Relaxed structures: MgHg2ZnTe4

In MgHg2ZnTe4, every Hg atom was replaced by Cd or Pb. Each began in the structure of MgHg2ZnTe4, and the atoms and the lattice relaxed within its symmetry.

MgHg2ZnTe4 (P3m1), relaxed in PBEsol (Quantum ESPRESSO):
{"group": "P3m1", "cell": {"a": 4.509, "c": 14.833}, "sites": [["Hg", "1c", "2/3", "1/3", 0.258], ["Hg", "1c", "2/3", "1/3", 0.7466], ["Mg", "1b", "1/3", "2/3", 0.999], ["Te", "1b", "1/3", "2/3", 0.1874], ["Te", "1b", "1/3", "2/3", 0.6769], ["Te", "1c", "2/3", "1/3", 0.4477], ["Te", "1c", "2/3", "1/3", 0.9361], ["Zn", "1b", "1/3", "2/3", 0.4984]]}

MgCd2ZnTe4 (P3m1), relaxed in r2SCAN (our DFT code):
{"group": "P3m1", "cell": {"a": 4.529, "c": 14.946}, "sites": [["Cd", "1c", "2/3", "1/3", 0.2571], ["Cd", "1c", "2/3", "1/3", 0.7469], ["Mg", "1b", "1/3", "2/3", 0.9995], ["Te", "1b", "1/3", "2/3", 0.1867], ["Te", "1b", "1/3", "2/3", 0.6774], ["Te", "1c", "2/3", "1/3", 0.4468], ["Te", "1c", "2/3", "1/3", 0.9362], ["Zn", "1b", "1/3", "2/3", 0.4995]]}

MgPb2ZnTe4 (P3m1), unstable to distortion according to a learned potential, relaxed in PBEsol (Quantum ESPRESSO):
{"group": "P3m1", "cell": {"a": 4.434, "c": 17.368}, "sites": [["Mg", "1b", "1/3", "2/3", 0.0022], ["Pb", "1c", "2/3", "1/3", 0.2608], ["Pb", "1c", "2/3", "1/3", 0.7515], ["Te", "1b", "1/3", "2/3", 0.1679], ["Te", "1b", "1/3", "2/3", 0.6582], ["Te", "1c", "2/3", "1/3", 0.4594], ["Te", "1c", "2/3", "1/3", 0.9477], ["Zn", "1b", "1/3", "2/3", 0.5022]]}

MgPb2ZnTe4 (P3m1), held on the lattice of MgHg2ZnTe4, relaxed in r2SCAN (our DFT code):
{"group": "P3m1", "cell": {"a": 4.538, "c": 14.936}, "sites": [["Mg", "1b", "1/3", "2/3", 0.9904], ["Pb", "1c", "2/3", "1/3", 0.2607], ["Pb", "1c", "2/3", "1/3", 0.7535], ["Te", "1b", "1/3", "2/3", 0.1696], ["Te", "1b", "1/3", "2/3", 0.6616], ["Te", "1c", "2/3", "1/3", 0.4671], ["Te", "1c", "2/3", "1/3", 0.9596], ["Zn", "1b", "1/3", "2/3", 0.4876]]}

MgPb2ZnTe4 (P3m1), held on the lattice of MgHg2ZnTe4, relaxed in PBEsol (Quantum ESPRESSO):
{"group": "P3m1", "cell": {"a": 4.51, "c": 14.83}, "sites": [["Mg", "1b", "1/3", "2/3", 0.9949], ["Pb", "1c", "2/3", "1/3", 0.2711], ["Pb", "1c", "2/3", "1/3", 0.7488], ["Te", "1b", "1/3", "2/3", 0.1766], ["Te", "1b", "1/3", "2/3", 0.6534], ["Te", "1c", "2/3", "1/3", 0.4809], ["Te", "1c", "2/3", "1/3", 0.9571], ["Zn", "1b", "1/3", "2/3", 0.4673]]}
